Relaxed structures: Ge3Si

A uniaxial stress strained Ge3Si along [001]. Positive strain is tensile. The atoms and the rest of the lattice relaxed, so that the only stress is the imposed one.

Ge3Si (P-4m2), relaxed in r2SCAN-L (VASP):
{"group": "P-4m2", "cell": {"a": 3.967, "c": 5.607}, "sites": [["Ge", "1c", 0.5, 0.5, 0.5], ["Ge", "2g", 0, 0.5, 0.2433], ["Si", "1a", 0, 0, 0]]}

Ge3Si (P-4m2), -1.5% uniaxial strain along [001], relaxed in r2SCAN (VASP):
{"group": "P-4m2", "cell": {"a": 3.982, "c": 5.519}, "sites": [["Ge", "1c", 0.5, 0.5, 0.5], ["Ge", "2g", 0, 0.5, 0.244], ["Si", "1a", 0, 0, 0]]}

Ge3Si (P-4m2), -1.5% uniaxial strain along [001], relaxed in PBEsol (Quantum ESPRESSO):
{"group": "P-4m2", "cell": {"a": 3.982, "c": 5.509}, "sites": [["Ge", "1c", 0.5, 0.5, 0.5], ["Ge", "2g", 0, 0.5, 0.2439], ["Si", "1a", 0, 0, 0]]}

Ge3Si (P-4m2), -1.5% uniaxial strain along [001], relaxed in r2SCAN-L (VASP):
{"group": "P-4m2", "cell": {"a": 4.0, "c": 5.523}, "sites": [["Ge", "1c", 0.5, 0.5, 0.5], ["Ge", "2g", 0, 0.5, 0.244], ["Si", "1a", 0, 0, 0]]}

Ge3Si (P-4m2), +1.5% uniaxial strain along [001], relaxed in r2SCAN-L (VASP):
{"group": "P-4m2", "cell": {"a": 3.952, "c": 5.691}, "sites": [["Ge", "1c", 0.5, 0.5, 0.5], ["Ge", "2g", 0, 0.5, 0.2438], ["Si", "1a", 0, 0, 0]]}

Ge3Si (P-4m2), +3% uniaxial strain along [001], relaxed in r2SCAN-L (VASP):
{"group": "P-4m2", "cell": {"a": 3.946, "c": 5.775}, "sites": [["Ge", "1c", 0.5, 0.5, 0.5], ["Ge", "2g", 0, 0.5, 0.2443], ["Si", "1a", 0, 0, 0]]}

Ge3Si (P-4m2), +3% uniaxial strain along [001], other dimensions held, relaxed in r2SCAN (VASP):
{"group": "P-4m2", "cell": {"a": 3.968, "c": 5.771}, "sites": [["Ge", "1c", 0.5, 0.5, 0.5], ["Ge", "2g", 0, 0.5, 0.2443], ["Si", "1a", 0, 0, 0]]}

Ge3Si (P-4m2), +3% uniaxial strain along [001], other dimensions held, relaxed in PBEsol (Quantum ESPRESSO):
{"group": "P-4m2", "cell": {"a": 3.965, "c": 5.76}, "sites": [["Ge", "1c", 0.5, 0.5, 0.5], ["Ge", "2g", 0, 0.5, 0.2442], ["Si", "1a", 0, 0, 0]]}

Ge3Si (P-4m2), +3% uniaxial strain along [001], other dimensions held, relaxed in r2SCAN-L (VASP):
{"group": "P-4m2", "cell": {"a": 3.967, "c": 5.775}, "sites": [["Ge", "1c", 0.5, 0.5, 0.5], ["Ge", "2g", 0, 0.5, 0.2443], ["Si", "1a", 0, 0, 0]]}
